Monoclinic KNaH2Te2 from first principles

KNaH2Te2 was modelled from KNaH2S2 (Pm; itself made from NaHS by substitution) by replacing S by Te.

The geometry is from PBE (VASP, 520 eV cutoff) under symmetry constraints. Single-point runs followed with the hybrid HSE06@PBE (GPAW) and r2SCAN+D3(BJ) (GPAW). Values from the machine-learned potential MACE-MPA-0+D3(BJ) follow a separate relaxation.

Computing times, on virtual CPUs of a shared server
Method | k-points | One run
PBE (VASP) | 7×6×5 | not given
r2SCAN+D3(BJ) (GPAW) | 7×6×5 | 3.5 min on 2 CPUs
HSE06@PBE (GPAW) | 4×3×3 | 73 s on 2 CPUs
MACE-MPA-0+D3(BJ) | n/a | under 1 s on 1 CPU
One run is the wall time to compute the 6-atom cell from scratch, at fixed geometry with those k-points, plus any analysis of its bands, orbitals and charges, which differs between methods.

Spin-orbit coupling is left out of the properties listed below, though the crystal holds Te.

data_KNaH2Te2
_symmetry_space_group_name_H-M 'Pm'
_symmetry_Int_Tables_number 6
_cell_length_a 4.668
_cell_length_b 5.419
_cell_length_c 7.024
_cell_angle_alpha 90
_cell_angle_beta 101.34
_cell_angle_gamma 90
loop_
_atom_site_label
_atom_site_fract_x
_atom_site_fract_y
_atom_site_fract_z
H1 0.5675 0 0.3854
H2 0.4726 0.5 0.6091
Na1 0.1965 0 0.7411
Te1 0.2306 0 0.2435
Te2 0.796 0.5 0.7666
K1 0.7368 0.5 0.2542

Property | Method and value
Band gap (eV) | PBE gives 2.16, HSE06@PBE gives 2.91, r2SCAN+D3(BJ) gives 2.75
Formation energy (eV/atom) | PBE gives −0.422, MACE-MPA-0+D3(BJ) gives −0.466
Volume per atom (Å³) | PBE gives 29.03, MACE-MPA-0+D3(BJ) gives 26.35
Harmonic-mean electron mass (m_e) | PBE gives 0.306
Harmonic-mean hole mass (m_e) | PBE gives 0.65

In PBE the gap is direct; the valence edge is mainly Te p; the conduction edge is mainly Te s and Na s.

At 0 K, MACE-MPA-0+D3(BJ) finds it unstable, with imaginary vibration at the zone centre (down to 156i cm⁻¹).